Relaxed structures: ScZrGa2Ge2

Films of ScZrGa2Ge2 with (010) faces were cut to different thicknesses. Each has the bulk's composition, and bare surfaces. Indices refer to the conventional cell of the ordered crystal (Amm2). The in-plane lattice was held at the bulk's, and all atoms relaxed.

The (010) surface of ScZrGa2Ge2 (Amm2), 3.9 Å film, relaxed in r2SCAN:
12
Lattice="3.9676 0 0 0 13.8892 0 0 0 14.9343" pbc="T T F"
Sc 1.984 1.933 5.814
Ge 0 3.827 5.902
Ga 1.984 7.604 6.464
Ga 0 0.031 6.646
Ge 0 9.404 6.847
Zr 1.984 4.979 7.408
Zr 1.984 11.924 7.526
Ge 0 2.459 8.088
Ga 0 6.976 8.288
Ga 1.984 0.66 8.471
Ge 0 10.772 9.032
Sc 1.984 8.878 9.12

The (010) surface of ScZrGa2Ge2 (Amm2), 3.9 Å film, relaxed in PBEsol:
12
Lattice="3.9414 0 0 0 13.7076 0 0 0 14.9343" pbc="T T F"
Sc 1.971 1.94 5.826
Ge 0 3.825 5.874
Ga 1.971 7.463 6.464
Ga 0 0.017 6.646
Ge 0 9.326 6.873
Zr 1.971 4.845 7.478
Zr 1.971 11.699 7.457
Ge 0 2.472 8.062
Ga 0 6.871 8.288
Ga 1.971 0.609 8.471
Sc 1.971 8.794 9.108
Ge 0 10.678 9.06

The (010) surface of ScZrGa2Ge2 (Amm2), 5.8 Å film, relaxed in r2SCAN:
18
Lattice="3.9676 0 0 0 13.8892 0 0 0 16.8687" pbc="T T F"
Ga 0 13.805 6.148
Ga 1.984 7.39 6.336
Ge 0 9.558 6.39
Sc 1.984 1.991 6.519
Zr 1.984 11.728 6.546
Ge 0 3.937 7.031
Ge 0 1.646 8.434
Zr 1.984 5.316 8.434
Ga 0 7.385 8.434
Sc 1.984 9.389 8.434
Ge 0 11.505 8.434
Ga 1.984 13.779 8.434
Ge 0 3.937 9.838
Sc 1.984 1.991 10.35
Zr 1.984 11.728 10.323
Ga 1.984 7.39 10.532
Ge 0 9.558 10.479
Ga 0 13.805 10.721

The (010) surface of ScZrGa2Ge2 (Amm2), 5.8 Å film, relaxed in PBEsol:
18
Lattice="3.9414 0 0 0 13.7076 0 0 0 16.8687" pbc="T T F"
Ga 0 13.619 6.185
Ga 1.971 7.254 6.354
Ge 0 9.423 6.39
Sc 1.971 1.988 6.544
Zr 1.971 11.555 6.56
Ge 0 3.929 7.008
Ge 0 1.661 8.434
Zr 1.971 5.238 8.434
Ga 0 7.274 8.434
Sc 1.971 9.246 8.434
Ge 0 11.38 8.434
Ga 1.971 13.598 8.434
Ge 0 3.929 9.861
Sc 1.971 1.988 10.325
Zr 1.971 11.555 10.308
Ga 1.971 7.254 10.515
Ge 0 9.423 10.479
Ga 0 13.619 10.684

The (010) surface of ScZrGa2Ge2 (Amm2), 7.7 Å film, relaxed in r2SCAN:
24
Lattice="3.9676 0 0 0 13.8892 0 0 0 18.803" pbc="T T F"
Ga 1.984 7.691 6.026
Sc 1.984 1.911 6.339
Ge 0.001 9.533 6.435
Ga 0.001 13.654 6.423
Ge 0.001 3.804 6.493
Zr 1.984 11.642 6.876
Ga 0.001 7.228 7.907
Zr 1.984 5.208 8.005
Ge 0.001 1.999 8.296
Ga 1.984 0.005 8.511
Sc 1.984 9.203 8.684
Ge 0.001 11.456 8.858
Ge 0.001 4.512 9.945
Sc 1.984 2.258 10.119
Ga 1.984 6.949 10.292
Ge 0.001 8.944 10.507
Zr 1.984 12.153 10.798
Ga 0.001 0.283 10.896
Zr 1.984 4.697 11.927
Ge 0.001 10.749 12.31
Ge 0.001 2.588 12.368
Ga 0.001 6.71 12.38
Sc 1.984 8.856 12.464
Ga 1.984 0.747 12.777

The (010) surface of ScZrGa2Ge2 (Amm2), 7.7 Å film, relaxed in PBEsol:
24
Lattice="3.9414 0 0 0 13.7076 0 0 0 18.803" pbc="T T F"
Ga 1.971 7.477 6.108
Sc 1.971 1.923 6.36
Ge 0.001 3.836 6.447
Ga 0.001 13.487 6.431
Ge 0.001 9.383 6.475
Zr 1.971 11.482 6.857
Ga 0.001 7.1 8.048
Zr 1.971 5.088 8.06
Ge 0.001 2.081 8.295
Ga 1.971 0.01 8.494
Sc 1.971 9.08 8.684
Ge 0.001 11.298 8.82
Ge 0.001 4.445 9.983
Sc 1.971 2.226 10.119
Ga 1.971 6.864 10.309
Ge 0.001 8.935 10.508
Zr 1.971 11.941 10.743
Ga 0.001 0.246 10.755
Zr 1.971 4.629 11.946
Ge 0.001 2.529 12.328
Ga 0.001 6.634 12.372
Sc 1.971 8.776 12.443
Ge 0.001 10.69 12.356
Ga 1.971 0.624 12.695

The (010) surface of ScZrGa2Ge2 (Amm2), 9.7 Å film, relaxed in r2SCAN:
30
Lattice="3.9676 0 0 0 13.8892 0 0 0 20.7373" pbc="T T F"
Ga 1.984 7.529 5.928
Ge 0.001 9.418 6.303
Ga 0.001 13.701 6.346
Sc 1.984 2.077 6.519
Ge 0.001 4.04 6.487
Zr 1.984 11.584 6.576
Ga 0.001 7.061 8.027
Ga 1.984 13.856 8.334
Zr 1.984 5.007 8.369
Ge 0.001 11.386 8.446
Ge 0.001 2.534 8.503
Sc 1.984 9.085 8.524
Sc 1.984 1.982 10.369
Ge 0.001 4.496 10.369
Ga 1.984 6.996 10.369
Ge 0.001 9.313 10.369
Zr 1.984 11.873 10.369
Ga 0.001 13.844 10.369
Ge 0.001 2.534 12.234
Sc 1.984 9.085 12.214
Ge 0.001 11.386 12.291
Zr 1.984 5.007 12.368
Ga 1.984 13.856 12.403
Ga 0.001 7.061 12.71
Sc 1.984 2.077 14.218
Zr 1.984 11.584 14.161
Ge 0.001 4.04 14.25
Ge 0.001 9.418 14.435
Ga 0.001 13.701 14.392
Ga 1.984 7.529 14.81

The (010) surface of ScZrGa2Ge2 (Amm2), 9.7 Å film, relaxed in PBEsol:
30
Lattice="3.9414 0 0 0 13.7076 0 0 0 20.7373" pbc="T T F"
Ga 1.971 7.209 6.107
Ge 0.001 9.294 6.37
Ga 0.001 13.559 6.356
Sc 1.971 2.081 6.514
Ge 0.001 4.052 6.497
Zr 1.971 11.454 6.604
Ga 0.001 6.967 8.171
Ga 1.971 0.002 8.349
Zr 1.971 4.925 8.395
Ge 0.001 2.457 8.481
Sc 1.971 8.981 8.532
Ge 0.001 11.252 8.459
Sc 1.971 1.998 10.369
Ge 0.001 4.438 10.369
Ga 1.971 6.902 10.369
Ge 0.001 9.22 10.369
Zr 1.971 11.738 10.369
Ga 0.001 13.704 10.369
Sc 1.971 8.981 12.205
Ge 0.001 2.457 12.256
Zr 1.971 4.925 12.342
Ge 0.001 11.252 12.278
Ga 1.971 0.002 12.389
Ga 0.001 6.967 12.566
Zr 1.971 11.454 14.134
Sc 1.971 2.081 14.223
Ge 0.001 4.052 14.24
Ge 0.001 9.294 14.367
Ga 0.001 13.559 14.381
Ga 1.971 7.209 14.63
